Crystal record: K4Ag3AuC8 (Fmmm)

This crystal was derived from CsAgC2 (P42/mmc) by replacing Cs by K, then replacing 25% of the Ag by Au in an ordered pattern.

Method
The geometry is from HSE06 (VASP, 520 eV cutoff) under symmetry constraints. Values from r2SCAN (VASP) and the machine-learned potential SevenNet-0 follow a separate relaxation.

Computing times, on virtual CPUs of a shared Intel Xeon server
Method | k-points | One run
HSE06 (VASP) | 2×2×2 | not given
r2SCAN (VASP) | 4×4×4 | not given
rMS-RPBEl (VASP) | 4×4×4 | not given
r2SCAN+D3(BJ) (GPAW) | 4×4×4 | 23 min on 8 CPUs
DD-RSH-CAM (VASP) | 2×2×2 | not given
SevenNet-0 | n/a | under 1 s on 1 CPU
One run is the wall time to compute the 16-atom cell from scratch, at fixed geometry with those k-points, plus any analysis of its bands, orbitals and charges, which differs between methods. One run of DD-RSH-CAM (VASP) leaves out the run for its permittivity. Semilocal runs correct the energies, forces and stresses of HSE06 (VASP) for a coarse k-mesh, and a single run's time leaves them out.

The formation energy's elemental references include diamond-cubic C. The HSE06 k-mesh is coarse, which can put its gap about 0.05 eV off.

Properties
Property | HSE06 | r2SCAN | SevenNet-0
Band gap (eV) | 3.56 | 2.56 | n/a
Formation energy (eV/atom) | 0.317 | 0.242 | 0.258
Volume per atom (Å³) | 26.19 | 24.64 | 25.79
Harmonic-mean electron mass (m_e) | 0.464 | 0.347 | n/a
Harmonic-mean hole mass (m_e) | n/a | 1.92 | n/a

In HSE06 the conduction edge is mainly Ag p and C p. The hybrid DD-RSH-CAM in the program VASP disagrees on the band gap, giving 4.93 eV.

Stability
At 0 K, SevenNet-0 finds almost no stiffness against one strain. In HSE06 it is unstable against its elements.

Structure
The crystal is orthorhombic (Fmmm). Its primitive cell in extended XYZ format, in Å:
16
Lattice="-5.2556 5.2075 0 -5.2556 -5.2075 0 5.2556 0 7.6544" pbc="T T T"
C -4.637 -2.604 3.828
C -4.637 2.604 3.826
C -0.618 -2.604 3.828
C -0.618 2.604 3.826
C -7.883 0.637 0
C -2.628 0.598 0
C -2.628 -0.637 0
C -7.883 -0.598 0
Au -2.628 -2.604 0
Ag -2.628 2.604 0
Ag -2.628 -2.604 3.822
Ag -2.628 2.604 3.832
K 0 0 1.916
K -5.256 0 1.916
K 0 0 5.739
K -5.256 0 5.739